Relaxed structures: Zn3Ta2O8

In Zn3Ta2O8, one Ta atom in 4 was replaced by Cr, Co or Pd. All runs used one cell of 26 atoms, in which the atoms and the lattice relaxed.

Cr substituting for Ta in Zn3Ta2O8 (C2/c), 1 in 4, spin-polarized, relaxed in r2SCAN:
26
Lattice="4.4277 -4.1475 -0.0034 4.3853 4.1026 0.0553 -4.0993 0.0813 8.5033" pbc="T T T"
Zn 5.847 -0.226 0.032
O 4.514 1.086 0.811
O 4.383 -3.277 0.862
O 2.113 -1.004 1.211
Ta 4.607 2.944 1.157
O 6.915 -1.124 1.324
Zn 3.422 -2.153 2.133
O -0.107 -1.173 3.05
O 4.688 -0.994 3.06
Ta 2.149 3.026 3.285
O 2.515 -3.266 3.421
O 2.179 1.139 3.688
Zn 3.81 0.29 4.177
Zn 0.869 -0.213 4.393
O 2.459 -1.261 5.025
O 2.243 3.385 5.246
Cr 2.558 -2.908 5.373
O -0.101 1.035 5.523
O 4.87 1.148 5.497
Zn 1.239 2.187 6.4
O -2.164 1.148 7.17
Ta 0.122 -2.905 7.349
O 2.617 1.054 7.252
O 0.263 -1.045 7.67
O 0.331 3.329 7.669
Zn -1.064 0.25 8.438

Cr substituting for Ta in Zn3Ta2O8 (C2/c), 1 in 4, spin-polarized, relaxed in PBEsol:
26
Lattice="4.4128 -4.1465 -0.0041 4.3739 4.1052 0.0609 -4.0823 0.0861 8.5" pbc="T T T"
Zn 5.83 -0.204 0.042
O 4.486 1.091 0.814
O 4.367 -3.275 0.858
O 2.11 -1.009 1.208
Ta 4.59 2.951 1.158
O 6.893 -1.105 1.329
Zn 3.411 -2.157 2.135
O -0.103 -1.158 3.047
O 4.674 -1.002 3.061
Ta 2.154 3.029 3.293
O 2.506 -3.262 3.427
O 2.192 1.143 3.694
Zn 3.799 0.257 4.205
Zn 0.871 -0.197 4.386
O 2.445 -1.255 5.021
O 2.242 3.394 5.251
Cr 2.545 -2.908 5.368
O -0.099 1.043 5.518
O 4.863 1.145 5.498
Zn 1.233 2.196 6.399
O -2.154 1.143 7.165
Ta 0.129 -2.896 7.347
O 2.611 1.071 7.251
O 0.282 -1.034 7.663
O 0.335 3.341 7.669
Zn -1.056 0.244 8.43

Co substituting for Ta in Zn3Ta2O8 (C2/c), 1 in 4, spin-polarized, relaxed in r2SCAN:
26
Lattice="4.3902 -4.1605 -0.0222 4.3553 4.1236 0.061 -4.0802 0.1024 8.4371" pbc="T T T"
O 4.339 -3.264 0.832
O 4.512 1.105 0.788
Ta 4.587 2.957 1.134
O 2.117 -0.985 1.18
O 6.858 -1.119 1.292
Zn 3.39 -2.156 2.134
O -0.102 -1.124 3.012
O 4.661 -1.009 3.032
Ta 2.155 3.007 3.273
O 2.425 -3.258 3.389
O 2.168 1.154 3.723
Zn 3.73 0.15 4.253
Zn 0.839 -0.278 4.465
O 2.447 -1.22 5.027
O 2.288 3.409 5.235
Co 2.452 -2.972 5.26
O -0.149 1.073 5.433
O 4.877 1.17 5.404
Zn 1.167 2.228 6.324
O 2.599 1.11 7.123
O -2.178 1.227 7.123
Ta 0.139 -2.851 7.291
O 0.247 -0.983 7.553
O 0.304 3.389 7.601
Zn -1.059 0.3 8.337
Zn 1.758 -0.107 8.406

Co substituting for Ta in Zn3Ta2O8 (C2/c), 1 in 4, spin-polarized, relaxed in PBEsol:
26
Lattice="4.3783 -4.1591 -0.0253 4.3477 4.1267 0.0674 -4.0678 0.1101 8.4296" pbc="T T T"
O 4.328 -3.263 0.829
O 4.485 1.11 0.79
Ta 4.573 2.965 1.136
O 2.115 -0.989 1.173
O 6.842 -1.096 1.295
Zn 3.381 -2.155 2.132
O -0.096 -1.116 3.01
O 4.652 -1.014 3.026
Ta 2.163 3.01 3.281
O 2.419 -3.258 3.387
O 2.184 1.156 3.728
Zn 3.73 0.128 4.27
Zn 0.843 -0.263 4.46
O 2.435 -1.215 5.02
O 2.29 3.418 5.239
Co 2.441 -2.972 5.251
O -0.143 1.079 5.428
O 4.87 1.172 5.402
Zn 1.153 2.243 6.316
O 2.59 1.136 7.118
O -2.173 1.226 7.114
Ta 0.14 -2.84 7.284
O 0.263 -0.969 7.547
O 0.303 3.405 7.597
Zn -1.053 0.3 8.321
Zn 1.756 -0.075 8.407

Co substituting for Ta in Zn3Ta2O8 (C2/c), 1 in 4, spin-polarized, relaxed in HSE06:
26
Lattice="4.3802 -4.1971 -0.0098 4.3406 4.1547 0.0575 -4.0606 0.0889 8.5007" pbc="T T T"
O 4.314 -3.317 0.85
O 4.466 1.124 0.788
Ta 4.544 2.971 1.123
O 2.083 -1.011 1.213
O 6.826 -1.1 1.338
Zn 3.376 -2.186 2.146
O -0.106 -1.154 3.033
O 4.64 -1.02 3.076
Ta 2.147 3.045 3.302
O 2.433 -3.293 3.456
O 2.163 1.175 3.713
Zn 3.793 0.297 4.185
Zn 0.832 -0.222 4.432
O 2.466 -1.248 5.086
Co 2.458 -3.08 5.317
O 2.283 3.411 5.263
O -0.147 1.039 5.487
O 4.898 1.14 5.476
Zn 1.172 2.208 6.382
O 2.622 1.066 7.171
O -2.167 1.248 7.193
Ta 0.187 -2.903 7.374
O 0.238 -1.044 7.674
O 0.328 3.394 7.672
Zn -1.078 0.258 8.399
Zn 1.751 -0.106 8.481

Pd substituting for Ta in Zn3Ta2O8 (C2/c), 1 in 4, spin-polarized, relaxed in r2SCAN:
26
Lattice="4.4197 -4.1861 -0.0486 4.4155 4.182 0.0173 -4.1904 0.0688 8.5183" pbc="T T T"
O 4.342 -3.318 0.835
O 4.559 1.142 0.757
Ta 4.645 2.995 1.101
O 6.923 -1.12 1.215
O 2.114 -1.003 1.2
Zn 3.414 -2.182 2.12
O -0.123 -1.138 3.02
O 4.699 -1.005 2.976
Ta 2.172 3.021 3.203
O 2.427 -3.32 3.321
O 2.213 1.164 3.589
Zn 3.756 0.162 4.185
Zn 0.836 -0.192 4.393
O 2.424 -1.119 5.037
O 2.274 3.369 5.204
Pd 2.392 -3.019 5.3
O 4.784 1.186 5.438
O -0.062 1.082 5.458
Zn 1.146 2.252 6.369
O 2.555 1.107 7.199
O -2.285 1.232 7.299
Ta 0.032 -2.906 7.385
O 0.285 3.417 7.646
O 0.139 -1.046 7.689
Zn 1.676 -0.121 8.437
Zn -1.145 0.27 8.473

Pd substituting for Ta in Zn3Ta2O8 (C2/c), 1 in 4, spin-polarized, relaxed in PBEsol:
26
Lattice="4.404 -4.1841 -0.0503 4.404 4.1842 0.026 -4.1707 0.0775 8.5059" pbc="T T T"
O 4.328 -3.312 0.83
O 4.534 1.146 0.757
Ta 4.626 3 1.101
O 6.9 -1.101 1.217
O 2.109 -1.003 1.193
Zn 3.4 -2.178 2.12
O -0.118 -1.127 3.013
O 4.686 -1.014 2.978
Ta 2.178 3.021 3.213
O 2.416 -3.317 3.317
O 2.226 1.165 3.6
Zn 3.743 0.119 4.222
Zn 0.854 -0.19 4.382
O 2.41 -1.108 5.056
O 2.274 3.372 5.208
Pd 2.387 -3.017 5.283
O -0.063 1.086 5.443
O 4.785 1.184 5.432
Zn 1.141 2.267 6.362
O 2.551 1.138 7.193
O -2.274 1.249 7.287
Ta 0.042 -2.887 7.377
O 0.288 3.434 7.637
O 0.151 -1.02 7.666
Zn 1.681 -0.097 8.425
Zn -1.14 0.277 8.454

Pd substituting for Ta in Zn3Ta2O8 (C2/c), 1 in 4, spin-polarized, relaxed in HSE06:
26
Lattice="4.4185 -4.2146 -0.0341 4.4021 4.1973 0.0251 -4.1618 0.068 8.5737" pbc="T T T"
O 4.517 1.147 0.766
O 4.337 -3.357 0.852
Ta 4.608 2.996 1.101
O 2.088 -1.029 1.222
O 6.904 -1.11 1.276
Zn 3.412 -2.197 2.129
O -0.119 -1.161 3.034
O 4.698 -1.021 3.033
Ta 2.175 3.05 3.248
O 2.454 -3.347 3.381
O 2.217 1.183 3.618
Zn 3.813 0.265 4.159
Zn 0.821 -0.137 4.366
O 2.443 -1.158 5.084
O 2.281 3.387 5.246
Pd 2.409 -3.072 5.35
O -0.059 1.076 5.504
O 4.811 1.161 5.512
Zn 1.167 2.238 6.433
O 2.593 1.078 7.262
O -2.267 1.23 7.337
Ta 0.088 -2.942 7.459
O 0.304 3.418 7.721
O 0.163 -1.088 7.784
Zn 1.688 -0.119 8.523
Zn -1.144 0.235 8.514
